Co2NiGa (F-43m)

This crystal was built from Fe2NiSi (F-43m) by replacing Si by Ga, then replacing Fe by Co.

Method
The geometry is from r2SCAN (our DFT code, 500 eV cutoff) under symmetry constraints. Single-point runs followed with PBEsol+SOC (VASP). Values from the hybrid HSE06 (our DFT code) and PBEsol (our DFT code) follow a separate relaxation.

Computing times, on virtual CPUs of a shared AMD EPYC server
Method | k-points | One run
r2SCAN (our DFT code) | 11×11×11 | 56 s on 1 CPU
PBEsol (our DFT code) | 11×11×11 | 36 s on 1 CPU
PBEsol+SOC (VASP) | 11×11×11 | not given
r2SCAN-L (VASP) | 11×11×11 | not given
r2SCAN+rVV10 (our DFT code) | 11×11×11 | 33 s on 1 CPU
HSE06 (our DFT code) | 9×9×9 | 49 s on 8 CPUs
HSEsol (our DFT code) | 9×9×9 | 53 s on 6 CPUs
RPA@PBEsol (VASP) | n/a | not given
PBEsol+DMFT (w2dynamics) | 18×18×18 | not given
One run is the wall time to compute the 4-atom cell from scratch, at fixed geometry with those k-points, plus any analysis of its bands, orbitals and charges, which differs between methods. The RPA's time for a cell covers about twenty starts of its program, on the primitive cell and several k-meshes, which count as one run. DMFT's k-points and times are for primitive cells, which can have fewer atoms, and one run covers its bands and all the iterations of its loop.

A machine-learned potential finds that this structure, once disturbed, distorts and gains at least 41 meV per atom. r2SCAN tends to overstate a metal's moments. The Fermi velocity is from interpolated bands, which at times puts it 10 to 20% too low. HSE06 tends to make a metal's bands too wide and its moments too large, so a GGA is often nearer to measurement. The density of states is a broadened average over interpolated bands, and can be 20% or more from the value at the Fermi level itself. The spins were started parallel, and another order may lie lower.

Properties
Property | Method and value
Formation energy (eV/atom) | r2SCAN gives −0.123, HSE06 gives −0.324, PBEsol gives −0.119
Spin moment per atom (μB) | r2SCAN gives 1.00, HSE06 gives 1.07, PBEsol gives 0.74, PBEsol+SOC gives 0.76
Volume per atom (Å³) | r2SCAN gives 11.61, HSE06 gives 12.11, PBEsol gives 11.08
Density of states at E_F (states/eV per atom) | r2SCAN gives 1.12, HSE06 gives 0.44, PBEsol gives 1.50, PBEsol+SOC gives 1.59
Highest phonon at Γ (cm⁻¹) | r2SCAN gives 248, HSE06 gives 275, PBEsol gives 260
Mean Fermi velocity (10⁵ m/s) | r2SCAN gives 2.8, PBEsol gives 1.6

It has no band gap in r2SCAN, and the states at the Fermi level are mainly Co d and Ni d. It has none in HSE06 or HSEsol either. Dynamical mean-field theory (PBEsol+DMFT in w2dynamics; U = 7.3 eV and J = 0.88 eV on Co d; U = 8.5 eV and J = 0.93 eV on Ni d) describes the paramagnet at 600 K. Such results depend on U and J. The paramagnet is a metal whose quasiparticles are damped, so its mass enhancement is rough. It has a mass enhancement of 3.8 and unscreened d moments of up to 1.7 μB.

Stability
At 0 K, r2SCAN finds no imaginary vibration at the zone centre, though PBEsol finds it unstable against strain. The RPA's numerical error is about 5 meV per atom in a crystal with a clear gap and 15 in one without (40 in a magnetic metal), or at times three times that, so it doesn't resolve smaller differences. Its formation energies count from magnetic elements whose own energies can be 0.1 to 0.2 eV per atom off. In RPA@PBEsol (VASP), at the r2SCAN geometry and so with some strain energy, this crystal's formation energy from the elements is −0.156 eV/atom.

Structure
Cubic, F-43m (No. 216), with a = 5.706 Å
Ga 4d (1/4, 1/4, 3/4)
Co 4a (0, 0, 0), 4c (1/4, 1/4, 1/4)
Ni 4b (0, 0, 1/2)